Relaxed structures: KScO2

Films of KScO2 with (11-20) faces were cut to different thicknesses. Each has the bulk's composition, and bare surfaces. Indices refer to the conventional cell of the ordered crystal (P63/mmc). The in-plane lattice was held at the bulk's, and all atoms relaxed.

KScO2 (P63/mmc), relaxed in HSE06:
{"group": "P6_3/mmc", "cell": {"a": 3.212, "c": 12.22}, "sites": [["K", "2c", "1/3", "2/3", 0.25], ["O", "4f", "1/3", "2/3", 0.5884], ["Sc", "2a", 0, 0, 0]]}

The (11-20) surface of KScO2 (P63/mmc), 4.8 Å film, relaxed in HSE06:
24
Lattice="12.2203 0 0 0 5.5641 0 0 0 16.1965" pbc="T T F"
K 9.165 0.322 5.898
K 3.055 5.242 5.898
O 1.034 1.115 6.52
O 5.076 1.115 6.52
O 7.144 4.449 6.52
O 11.186 4.449 6.52
Sc 0 2.782 6.694
Sc 6.11 2.782 6.694
Sc 0 0 8.098
Sc 6.11 0 8.098
O 7.216 1.832 8.098
O 11.115 1.832 8.098
K 3.055 2.001 8.098
K 9.165 3.563 8.098
O 1.106 3.732 8.098
O 5.005 3.732 8.098
Sc 0 2.782 9.502
Sc 6.11 2.782 9.502
O 1.034 1.115 9.677
O 5.076 1.115 9.677
O 7.144 4.449 9.677
O 11.186 4.449 9.677
K 9.165 0.322 10.298
K 3.055 5.242 10.298

The (11-20) surface of KScO2 (P63/mmc), 6.4 Å film, relaxed in HSE06:
32
Lattice="12.2203 0 0 0 5.5641 0 0 0 17.7947" pbc="T T F"
K 9.165 0.316 5.78
K 3.055 5.248 5.78
O 1.05 1.12 6.488
O 5.06 1.12 6.488
O 7.16 4.445 6.488
O 11.17 4.445 6.488
Sc 0 2.782 6.844
Sc 6.11 2.782 6.844
Sc 0 0 7.839
Sc 6.11 0 7.839
O 7.217 1.777 8.104
O 11.114 1.777 8.104
K 3.055 1.99 8.101
K 9.165 3.575 8.101
O 1.107 3.787 8.104
O 5.004 3.787 8.104
K 9.165 0.793 9.694
O 1.107 1.005 9.691
O 5.004 1.005 9.691
O 7.217 4.56 9.691
O 11.114 4.56 9.691
K 3.055 4.772 9.694
Sc 0 2.782 9.956
Sc 6.11 2.782 9.956
Sc 0 0 10.951
Sc 6.11 0 10.951
O 7.16 1.662 11.306
O 11.17 1.662 11.306
O 1.05 3.902 11.306
O 5.06 3.902 11.306
K 3.055 2.466 12.015
K 9.165 3.098 12.015

The (11-20) surface of KScO2 (P63/mmc), 8.0 Å film, relaxed in HSE06:
40
Lattice="12.2203 0 0 0 5.5641 0 0 0 19.393" pbc="T T F"
K 9.165 0.287 5.743
K 3.055 5.278 5.743
O 1.047 1.111 6.505
O 5.063 1.111 6.505
O 7.157 4.453 6.505
O 11.174 4.453 6.505
Sc 0 2.782 6.758
Sc 6.11 2.782 6.758
Sc 0 0 8.007
Sc 6.11 0 8.007
K 3.055 1.933 8.033
K 9.165 3.631 8.033
O 7.213 1.838 8.1
O 11.117 1.838 8.1
O 1.103 3.726 8.1
O 5.007 3.726 8.1
K 9.165 0.841 9.696
O 1.045 0.951 9.696
O 5.065 0.951 9.696
Sc 0 2.782 9.696
Sc 6.11 2.782 9.696
O 7.155 4.613 9.696
O 11.175 4.613 9.696
K 3.055 4.723 9.696
O 7.213 1.838 11.293
O 11.117 1.838 11.293
O 1.103 3.726 11.293
O 5.007 3.726 11.293
Sc 0 0 11.386
Sc 6.11 0 11.386
K 3.055 1.933 11.36
K 9.165 3.631 11.36
Sc 0 2.782 12.635
Sc 6.11 2.782 12.635
O 1.047 1.111 12.888
O 5.063 1.111 12.888
O 7.157 4.453 12.888
O 11.174 4.453 12.888
K 9.165 0.287 13.65
K 3.055 5.278 13.65
